Relaxed structures: HfSb2

Shear strain was applied to HfSb2 between [110] and [001]. The strain is the decrease of the right angle between them, in hundredths of a radian. Only the atoms relaxed in the strained cells.

HfSb2 (P4/nmm), relaxed in optB88-vdW (VASP):
{"group": "P4/nmm", "origin": 2, "cell": {"a": 4.153, "c": 8.579}, "sites": [["Hf", "2c", 0.25, 0.25, 0.7337], ["Sb", "2a", 0.25, 0.75, 0], ["Sb", "2c", 0.25, 0.25, 0.3815]]}

HfSb2 (P4/nmm), relaxed in r2SCAN+rVV10+SOC (our DFT code):
{"group": "P4/nmm", "origin": 2, "cell": {"a": 4.102, "c": 8.517}, "sites": [["Hf", "2c", 0.25, 0.25, 0.7346], ["Sb", "2a", 0.25, 0.75, 0], ["Sb", "2c", 0.25, 0.25, 0.3838]]}

HfSb2 (P4/nmm), relaxed in rMS-RPBEl (VASP):
{"group": "P4/nmm", "origin": 2, "cell": {"a": 4.106, "c": 8.508}, "sites": [["Hf", "2c", 0.25, 0.25, 0.7354], ["Sb", "2a", 0.25, 0.75, 0], ["Sb", "2c", 0.25, 0.25, 0.3837]]}

HfSb2 (P4/nmm), relaxed in HISS+SOC (our DFT code):
{"group": "P4/nmm", "origin": 2, "cell": {"a": 4.09, "c": 8.529}, "sites": [["Hf", "2c", 0.25, 0.25, 0.7339], ["Sb", "2a", 0.25, 0.75, 0], ["Sb", "2c", 0.25, 0.25, 0.3852]]}

HfSb2 (P4/nmm), +2.25% shear strain between [110] and [001], relaxed in r2SCAN (our DFT code):
{"group": "C2/m", "cell": {"a": 5.825, "b": 5.825, "c": 8.567, "beta": 91.29}, "sites": [["Hf", "4i", 0.2498, 0, 0.266], ["Sb", "4g", 0, 0.2509, 0], ["Sb", "4i", 0.246, 0, 0.6159]]}

HfSb2 (P4/nmm), +2.25% shear strain between [110] and [001], relaxed in PBEsol (our DFT code):
{"group": "C2/m", "cell": {"a": 5.774, "b": 5.774, "c": 8.469, "beta": 91.29}, "sites": [["Hf", "4i", 0.2497, 0, 0.2649], ["Sb", "4g", 0, 0.251, 0], ["Sb", "4i", 0.2464, 0, 0.6169]]}

HfSb2 (P4/nmm), +2.25% shear strain between [110] and [001], relaxed in r2SCAN+rVV10+SOC (our DFT code):
{"group": "C2/m", "cell": {"a": 5.802, "b": 5.802, "c": 8.517, "beta": 91.29}, "sites": [["Hf", "4i", 0.2494, 0, 0.2655], ["Sb", "4g", 0, 0.251, 0], ["Sb", "4i", 0.2469, 0, 0.6163]]}

HfSb2 (P4/nmm), +2.25% shear strain between [110] and [001], relaxed in rMS-RPBEl (VASP):
{"group": "C2/m", "cell": {"a": 5.807, "b": 5.807, "c": 8.508, "beta": 91.29}, "sites": [["Hf", "4i", 0.2496, 0, 0.2647], ["Sb", "4g", 0, 0.2509, 0], ["Sb", "4i", 0.2465, 0, 0.6164]]}

HfSb2 (P4/nmm), +2.25% shear strain between [110] and [001], relaxed in HISS+SOC (our DFT code):
{"group": "C2/m", "cell": {"a": 5.785, "b": 5.784, "c": 8.529, "beta": 91.29}, "sites": [["Hf", "4i", 0.2487, 0, 0.2662], ["Sb", "4g", 0, 0.2513, 0], ["Sb", "4i", 0.2472, 0, 0.6149]]}

HfSb2 (P4/nmm), +4.5% shear strain between [110] and [001], relaxed in r2SCAN (our DFT code):
{"group": "C2/m", "cell": {"a": 5.826, "b": 5.825, "c": 8.569, "beta": 92.58}, "sites": [["Hf", "4i", 0.2488, 0, 0.2663], ["Sb", "4g", 0, 0.2519, 0], ["Sb", "4i", 0.2433, 0, 0.6162]]}

HfSb2 (P4/nmm), +4.5% shear strain between [110] and [001], relaxed in PBEsol (our DFT code):
{"group": "C2/m", "cell": {"a": 5.775, "b": 5.774, "c": 8.471, "beta": 92.58}, "sites": [["Hf", "4i", 0.2493, 0, 0.2652], ["Sb", "4g", 0, 0.2519, 0], ["Sb", "4i", 0.2431, 0, 0.6171]]}

HfSb2 (P4/nmm), +4.5% shear strain between [110] and [001], relaxed in r2SCAN+rVV10+SOC (our DFT code):
{"group": "C2/m", "cell": {"a": 5.803, "b": 5.802, "c": 8.518, "beta": 92.58}, "sites": [["Hf", "4i", 0.2485, 0, 0.2658], ["Sb", "4g", 0, 0.252, 0], ["Sb", "4i", 0.2443, 0, 0.6167]]}

HfSb2 (P4/nmm), +4.5% shear strain between [110] and [001], relaxed in rMS-RPBEl (VASP):
{"group": "C2/m", "cell": {"a": 5.808, "b": 5.807, "c": 8.51, "beta": 92.58}, "sites": [["Hf", "4i", 0.249, 0, 0.265], ["Sb", "4g", 0, 0.2518, 0], ["Sb", "4i", 0.2436, 0, 0.6167]]}

HfSb2 (P4/nmm), +4.5% shear strain between [110] and [001], relaxed in HISS+SOC (our DFT code):
{"group": "C2/m", "cell": {"a": 5.786, "b": 5.784, "c": 8.53, "beta": 92.58}, "sites": [["Hf", "4i", 0.2475, 0, 0.2664], ["Sb", "4g", 0, 0.2526, 0], ["Sb", "4i", 0.2449, 0, 0.6152]]}

HfSb2 (P4/nmm), +6.75% shear strain between [110] and [001], relaxed in r2SCAN (our DFT code):
{"group": "C2/m", "cell": {"a": 5.828, "b": 5.825, "c": 8.571, "beta": 93.87}, "sites": [["Hf", "4i", 0.2477, 0, 0.2668], ["Sb", "4g", 0, 0.2528, 0], ["Sb", "4i", 0.2416, 0, 0.6167]]}

HfSb2 (P4/nmm), +6.75% shear strain between [110] and [001], relaxed in PBEsol (our DFT code):
{"group": "C2/m", "cell": {"a": 5.777, "b": 5.774, "c": 8.473, "beta": 93.87}, "sites": [["Hf", "4i", 0.2487, 0, 0.2658], ["Sb", "4g", 0, 0.2528, 0], ["Sb", "4i", 0.2409, 0, 0.6176]]}

HfSb2 (P4/nmm), +6.75% shear strain between [110] and [001], relaxed in optB88-vdW (VASP):
{"group": "C2/m", "cell": {"a": 5.877, "b": 5.874, "c": 8.584, "beta": 93.87}, "sites": [["Hf", "4i", 0.2481, 0, 0.2673], ["Sb", "4g", 0, 0.2525, 0], ["Sb", "4i", 0.2422, 0, 0.6189]]}

HfSb2 (P4/nmm), +6.75% shear strain between [110] and [001], relaxed in r2SCAN+rVV10+SOC (our DFT code):
{"group": "C2/m", "cell": {"a": 5.805, "b": 5.802, "c": 8.521, "beta": 93.87}, "sites": [["Hf", "4i", 0.2476, 0, 0.2664], ["Sb", "4g", 0, 0.253, 0], ["Sb", "4i", 0.2423, 0, 0.6171]]}

HfSb2 (P4/nmm), +6.75% shear strain between [110] and [001], relaxed in rMS-RPBEl (VASP):
{"group": "C2/m", "cell": {"a": 5.81, "b": 5.807, "c": 8.513, "beta": 93.87}, "sites": [["Hf", "4i", 0.2483, 0, 0.2656], ["Sb", "4g", 0, 0.2526, 0], ["Sb", "4i", 0.2414, 0, 0.6172]]}

HfSb2 (P4/nmm), +6.75% shear strain between [110] and [001], relaxed in HSE06 (our DFT code):
{"group": "C2/m", "cell": {"a": 5.804, "b": 5.801, "c": 8.562, "beta": 93.87}, "sites": [["Hf", "4i", 0.2488, 0, 0.2665], ["Sb", "4g", 0, 0.2531, 0], ["Sb", "4i", 0.2401, 0, 0.6163]]}

HfSb2 (P4/nmm), +6.75% shear strain between [110] and [001], relaxed in HISS+SOC (our DFT code):
{"group": "C2/m", "cell": {"a": 5.788, "b": 5.784, "c": 8.533, "beta": 93.87}, "sites": [["Hf", "4i", 0.2469, 0, 0.2669], ["Sb", "4g", 0, 0.2535, 0], ["Sb", "4i", 0.2427, 0, 0.6159]]}
